Relaxed structures: InGaAl2N4

One point defect at a time was put into InGaAl2N4: In vacancy; Ga-on-In antisite. The perfect cell has 32 atoms. Its lattice was held, and the atoms relaxed.

A neutral In vacancy in InGaAl2N4 (P-42m), 32-atom cell, spin-polarized, relaxed in r2SCAN:
{"group": "I-42m", "cell": {"a": 9.115, "c": 9.108}, "sites": [["Al", "16j", 0.0042, 0.2485, 0.2514], ["Ga", "8i", 0.2472, 0.2472, 0.4966], ["In", "2a", 0, 0, 0], ["In", "4c", 0, 0.5, 0], ["N", "8i", 0.1337, 0.1337, 0.1355], ["N", "8i", 0.1343, 0.1343, 0.6402], ["N", "16j", 0.1302, 0.3663, 0.861]]}

A neutral Ga-on-In antisite in InGaAl2N4 (P-42m), 32-atom cell, relaxed in r2SCAN:
{"group": "I-42m", "cell": {"a": 9.115, "c": 9.108}, "sites": [["Al", "16j", 0.0014, 0.2479, 0.2522], ["Ga", "2b", 0, 0, 0.5], ["Ga", "8i", 0.2478, 0.2478, 0.499], ["In", "2a", 0, 0, 0], ["In", "4c", 0, 0.5, 0], ["N", "8i", 0.1227, 0.1227, 0.6283], ["N", "8i", 0.1334, 0.1334, 0.1368], ["N", "16j", 0.1311, 0.3664, 0.8609]]}

A neutral Ga-on-In antisite in InGaAl2N4 (P-42m), 32-atom cell, relaxed in PBEsol:
{"group": "I-42m", "cell": {"a": 9.123, "c": 9.093}, "sites": [["Al", "16j", 0.0012, 0.2479, 0.2522], ["Ga", "2b", 0, 0, 0.5], ["Ga", "8i", 0.2478, 0.2478, 0.4992], ["In", "2a", 0, 0, 0], ["In", "4c", 0, 0.5, 0], ["N", "8i", 0.1228, 0.1228, 0.6281], ["N", "8i", 0.1334, 0.1334, 0.1365], ["N", "16j", 0.1312, 0.3665, 0.8612]]}
